Tetragonal ScVNi2 from first principles

This crystal was modelled from ScVCu2 (P4/mmm; itself made from TiCu by substitution) by replacing Cu by Ni.

The geometry is from PBEsol (VASP, 500 eV cutoff) under symmetry constraints. Values from the machine-learned potential SevenNet-l3i5 follow a separate relaxation.

Computing times, on virtual CPUs of a shared server
Method | k-points | One run
PBEsol (VASP) | 13×13×7 | 75 s on 1 CPU
SevenNet-l3i5 | n/a | under 1 s on 1 CPU
One run is the wall time to compute the 4-atom cell from scratch, at fixed geometry with those k-points, plus any analysis of its bands, orbitals and charges, which differs between methods.

A machine-learned potential finds that this structure, once disturbed, distorts and gains at least 22 meV per atom. The density of states is a broadened average over interpolated bands, and can be 20% or more from the value at the Fermi level itself. The properties listed below are for a state with no moment on Ni. The Fermi velocity is from interpolated bands, which at times puts it 10 to 20% too low.

data_ScVNi2
_symmetry_space_group_name_H-M 'P4/mmm'
_symmetry_Int_Tables_number 123
_cell_length_a 2.942
_cell_length_b 2.942
_cell_length_c 6.268
_cell_angle_alpha 90
_cell_angle_beta 90
_cell_angle_gamma 90
loop_
_atom_site_label
_atom_site_fract_x
_atom_site_fract_y
_atom_site_fract_z
Sc1 0.5 0.5 0
V1 0.5 0.5 0.5
Ni1 0 0 0.2939

At 0 K, SevenNet-l3i5 finds it unstable, with imaginary vibration in a supercell of 16 atoms (down to 87i cm⁻¹).

Property | PBEsol | SevenNet-l3i5
Formation energy (eV/atom) | −0.223 | −0.303
Volume per atom (Å³) | 13.56 | 14.12
Bulk modulus (GPa) | n/a | 162
Density of states at E_F (states/eV per atom) | 1.27 | n/a
Mean Fermi velocity (10⁵ m/s) | 2.3 | n/a

It has no band gap in PBEsol, and the states at the Fermi level are mainly V d and Ni d.